Crystal record: Pt4Se6TeS (Cm)

This crystal was derived from Pt2Se3Te (C2/m) by replacing 50% of the Te by S in an ordered pattern.

The geometry is from rev-vdW-DF2 (VASP, 450 eV cutoff) under symmetry constraints. Values from r2SCAN+D3(BJ) (VASP) follow a separate relaxation.

Computing times, on virtual CPUs of a shared AMD EPYC server
Method | k-points | One run
rev-vdW-DF2 (VASP) | 8×8×8 | 3.8 min on 12 CPUs
MS-PBEl (VASP) | 8×8×8 | 3.9 min on 12 CPUs
r2SCAN+D3(BJ) (VASP) | 8×8×8 | 3.5 min on 16 CPUs
One run is the wall time to compute the 12-atom cell from scratch, at fixed geometry with those k-points, plus any analysis of its bands, orbitals and charges, which differs between methods.

The formation energy's elemental references include the S8 molecule. The density of states is a broadened average over interpolated bands, and can be 20% or more from the value at the Fermi level itself.

data_Pt4Se6TeS
_symmetry_space_group_name_H-M 'Cm'
_symmetry_Int_Tables_number 8
_cell_length_a 12.011
_cell_length_b 3.796
_cell_length_c 11.992
_cell_angle_alpha 90
_cell_angle_beta 113.61
_cell_angle_gamma 90
loop_
_atom_site_label
_atom_site_fract_x
_atom_site_fract_y
_atom_site_fract_z
Se1 0.3963 0 0.2724
Se2 0.608 0 0.7256
Se3 0.8584 0 0.4852
Se4 0.1463 0 0.5324
Se5 0.3483 0 0.9727
Se6 0.6354 0 0.0169
S1 0.9 0 0.7684
Te1 0.1117 0 0.222
Pt1 0.1194 0 0.8701
Pt2 0.8694 0 0.1208
Pt3 0.6286 0 0.3821
Pt4 0.3782 0 0.6314

Property | Method and value
Formation energy (eV/atom) | rev-vdW-DF2 gives −0.377
Volume per atom (Å³) | rev-vdW-DF2 gives 20.87, r2SCAN+D3(BJ) gives 21.09
Density of states within 0.4 eV of E_F (states/eV per atom) | rev-vdW-DF2 gives 0.31, r2SCAN+D3(BJ) gives 0.24

It has no band gap in rev-vdW-DF2, and the states at the Fermi level are mainly Pt d and Se p.

Its rev-vdW-DF2 energy of mixing from Pt2Se3Te and Pt2Se3S in the C2/m structure is +3 meV/atom.